Relaxed structures: VSnS4

Sheets with different numbers of (100) layers were taken from layered VSnS4, stacked as in the bulk. Indices refer to the conventional cell of the ordered crystal (P2/m). On the hexagonal axes of the simpler crystal in which V and Sn aren't told apart, (100) is of the type {0001}. Each sheet stands free in vacuum, and its atoms and in-plane lattice relaxed.

A sheet of VSnS4 (P2/m), 3 layers, spin-polarized, relaxed in PBE+D3(BJ):
18
Lattice="6.2526 0 0 0 3.4391 0 0 0 26.6803" pbc="T T F"
S 1.817 0 6.4
S 5.349 1.72 6.494
Sn 3.121 1.72 7.691
V 6.194 0 8.022
S 4.296 0 9.272
S 0.962 1.72 9.253
S 1.958 0 11.909
S 5.389 1.72 11.959
V 0.077 0 13.34
Sn 3.203 1.72 13.34
S 1.016 1.72 14.721
S 4.448 0 14.771
S 2.11 0 17.409
S 5.444 1.72 17.427
V 0.211 0 18.659
Sn 3.285 1.72 18.99
S 1.057 1.72 20.186
S 4.589 0 20.28
